Hexagonal W2Ru3Cu3 from first principles

This crystal was derived from W2Ru3Rh3 (P-6m2; itself made from WRu3 by substitution) by replacing Rh by Cu.

Method
PBEsol: plane-wave DFT (our DFT code), gave the structure
MACE-MPA-0: machine-learned potential, relaxed for itself
PBE: plane-wave DFT (VASP), relaxed for itself

Computing times, on virtual CPUs of a shared Intel Xeon (Granite Rapids) server
Method | k-points | One run
PBEsol (our DFT code) | 8×8×9 | 2 min on 1 CPU
PBE (VASP) | 8×8×9 | not given
r2SCAN (our DFT code) | 8×8×9 | 60 s on 1 CPU
MACE-MPA-0 | n/a | under 1 s on 1 CPU
One run is the wall time to compute the 8-atom cell from scratch, at fixed geometry with those k-points, plus any analysis of its bands, orbitals and charges, which differs between methods.

The resistivity is only the part that phonons cause in a perfect, ordered crystal, by the Boltzmann equation with harmonic phonons and no thermal expansion. In tests, half of 39 compounds measured 1.2 to 2 times PBEsol's, in part from their defects. A third measured more, carbides often several times as much, and a few somewhat less. Spin-orbit coupling is left out, and can matter with W: in tests with Ta, W, Re, Ir and Pt, leaving it out put the resistivity 4 to 36% low. The mean over directions is the inverse of the mean conductivity, and is near a polycrystal's value.

Properties
Property | Method and value
Formation energy (eV/atom) | PBEsol gives 0.149, MACE-MPA-0 gives 0.159, PBE gives 0.164
Volume per atom (Å³) | PBEsol gives 13.24, MACE-MPA-0 gives 13.72, PBE gives 13.64
Resistivity from phonons at 300 K (mean over directions), in μΩ cm | PBEsol gives 37.6
Bulk modulus (GPa) | PBEsol gives 279, MACE-MPA-0 gives 281

It has no band gap in PBEsol, and the states at the Fermi level are mainly Ru d and W d.

Stability
At 0 K, PBEsol finds no imaginary vibration in a supercell of 96 atoms. In PBEsol it is unstable against its elements.

Structure
Hexagonal, P-6m2 (No. 187), with a = 5.375 Å, c = 4.234 Å
Ru 3k (0.1708, 0.3415, 1/2)
Cu 3j (0.0006, 0.5003, 0)
W 1f (2/3, 1/3, 1/2), 1a (0, 0, 0)